Crystal record: ZrSc2Ir6Co3 (C2/m)

This crystal was modelled from ZrIr2Co (P4/mmm) by replacing 66.7% of the Zr by Sc in an ordered pattern.

How was it computed?
Structure relaxed by r2SCAN in a DFT program. Relaxed separately: PBEsol and the machine-learned potential PET-OMat-S.

Computing times, on virtual CPUs of a shared AMD EPYC server
Method | k-points | One run
r2SCAN | 7×7×5 | 2.7 min on 2 CPUs
PBEsol | 7×7×5 | 84 s on 2 CPUs
r2SCAN+rVV10 | 7×7×5 | 2.1 min on 2 CPUs
PET-OMat-S | n/a | under 1 s on 1 CPU
PBEsol+DMFT (w2dynamics) | 8×8×6 | not given
One run is the wall time to compute the 12-atom cell from scratch, at fixed geometry with those k-points, plus any analysis of its bands, orbitals and charges, which differs between methods. DMFT's k-points and times are for primitive cells, which can have fewer atoms, and one run covers its bands and all the iterations of its loop.

r2SCAN tends to overstate a metal's moments. Bulk ZrSc2Ir6Co3 was computed with parallel spins. At its relaxed geometry under PBEsol, the lower of two antiparallel starts ends within 15 meV per magnetic atom, so the true order is left open. That test may not hold for r2SCAN, which finds much larger moments.

What does the calculation predict?
Property | Method and value
Formation energy (eV/atom) | r2SCAN gives −0.503, PBEsol gives −0.461, PET-OMat-S gives −0.480
Spin moment per atom (μB) | r2SCAN gives 0.61, PBEsol gives 0.12
Volume per atom (Å³) | r2SCAN gives 14.79, PBEsol gives 14.07, PET-OMat-S gives 14.58
Bulk modulus (GPa) | r2SCAN gives 209, PBEsol gives 245, PET-OMat-S gives 222

It has no band gap in r2SCAN, and the states at the Fermi level are mainly Ir d and Co d. Dynamical mean-field theory (PBEsol+DMFT in w2dynamics; U = 7.3 eV and J = 0.88 eV on Co d) describes the paramagnet at 600 K. Such results depend on U and J. The paramagnet is a Fermi liquid. It has a mass enhancement of 1.6 and unscreened d moments of up to 0.8 μB.

What is known of its stability?
At 0 K, PBEsol finds no imaginary vibration at the zone centre. Its r2SCAN energy of mixing from ZrIr2Co and ScIr2Co in the P4/mmm structure is −11 meV/atom.

Where are the atoms?
{"space_group": "C2/m (No. 12)", "abc_angstrom": [9.337, 5.642, 6.754], "angles": [90, 93.79, 90], "sites": [["Co", "2c", 0, 0, 0.5], ["Co", "4i", 0.6682, 0, 0.1647], ["Sc", "4i", 0.1691, 0, 0.1683], ["Zr", "2d", 0, 0.5, 0.5], ["Ir", "8j", 0.4178, 0.252, 0.1654], ["Ir", "4f", 0.25, 0.25, 0.5]]}